Relaxed structures: SnGe5Si2

One point defect at a time was put into SnGe5Si2: Ge vacancy (site 4 of 5); Si-on-Ge antisite (site 5 of 5); Sn vacancy. The perfect cell has 32 atoms. Its lattice was held, and the atoms relaxed.

SnGe5Si2 (P3m1), relaxed in PBE:
{"group": "P3m1", "cell": {"a": 4.084, "c": 13.472}, "sites": [["Ge", "1a", 0, 0, 0.1056], ["Ge", "1b", "1/3", "2/3", 0.6423], ["Ge", "1b", "1/3", "2/3", 0.8278], ["Ge", "1c", "2/3", "1/3", 0.1668], ["Ge", "1c", "2/3", "1/3", 0.3539], ["Si", "1a", 0, 0, 0.4105], ["Si", "1a", 0, 0, 0.5856], ["Sn", "1a", 0, 0, 0.9074]]}

A neutral Ge vacancy (site 4 of 5) in SnGe5Si2 (P3m1), 32-atom cell, relaxed in PBE:
{"group": "P3m1", "cell": {"a": 8.168, "c": 13.472}, "sites": [["Ge", "1a", 0, 0, 0.8901], ["Ge", "1b", "1/3", "2/3", 0.6563], ["Ge", "1c", "2/3", "1/3", 0.1718], ["Ge", "1c", "2/3", "1/3", 0.3601], ["Ge", "3d", 0.0432, 0.5216, 0.8807], ["Ge", "3d", 0.167, 0.3341, 0.359], ["Ge", "3d", 0.1689, 0.3379, 0.1731], ["Ge", "3d", 0.3317, 0.1659, 0.6505], ["Ge", "3d", 0.3402, 0.1701, 0.8382], ["Si", "1a", 0, 0, 0.4155], ["Si", "1a", 0, 0, 0.591], ["Si", "3d", 0.0004, 0.5002, 0.595], ["Si", "3d", 0.0021, 0.5011, 0.4182], ["Sn", "1a", 0, 0, 0.0905], ["Sn", "3d", 0.0007, 0.5003, 0.0825]]}

A neutral Si-on-Ge antisite (site 5 of 5) in SnGe5Si2 (P3m1), 32-atom cell, relaxed in PBE:
{"group": "P3m1", "cell": {"a": 8.168, "c": 13.472}, "sites": [["Ge", "1a", 0, 0, 0.3543], ["Ge", "1b", "1/3", "2/3", 0.8945], ["Ge", "1c", "2/3", "1/3", 0.6461], ["Ge", "1c", "2/3", "1/3", 0.834], ["Ge", "3d", 0.0001, 0.5, 0.3575], ["Ge", "3d", 0.1666, 0.3332, 0.8333], ["Ge", "3d", 0.1666, 0.3332, 0.6461], ["Ge", "3d", 0.3328, 0.1664, 0.8953], ["Ge", "3d", 0.5002, 0.0003, 0.172], ["Si", "1a", 0, 0, 0.1719], ["Si", "1b", "1/3", "2/3", 0.4145], ["Si", "1b", "1/3", "2/3", 0.5895], ["Si", "3d", 0.3327, 0.1664, 0.4137], ["Si", "3d", 0.3329, 0.1665, 0.589], ["Sn", "1b", "1/3", "2/3", 0.0927], ["Sn", "3d", 0.3292, 0.1646, 0.0939]]}

A neutral Sn vacancy in SnGe5Si2 (P3m1), 32-atom cell, relaxed in PBE:
{"group": "P3m1", "cell": {"a": 8.168, "c": 13.472}, "sites": [["Ge", "1a", 0, 0, 0.9202], ["Ge", "1b", "1/3", "2/3", 0.6453], ["Ge", "1b", "1/3", "2/3", 0.8332], ["Ge", "1c", "2/3", "1/3", 0.1692], ["Ge", "1c", "2/3", "1/3", 0.3547], ["Ge", "3d", 0.1254, 0.2509, 0.1638], ["Ge", "3d", 0.1641, 0.3283, 0.3514], ["Ge", "3d", 0.3226, 0.1613, 0.8381], ["Ge", "3d", 0.3327, 0.1664, 0.6478], ["Ge", "3d", 0.5011, 0.0023, 0.896], ["Si", "1a", 0, 0, 0.4173], ["Si", "1a", 0, 0, 0.5921], ["Si", "3d", 0.0014, 0.5007, 0.4104], ["Si", "3d", 0.5, 0, 0.5879], ["Sn", "3d", 0.0211, 0.5105, 0.0963]]}
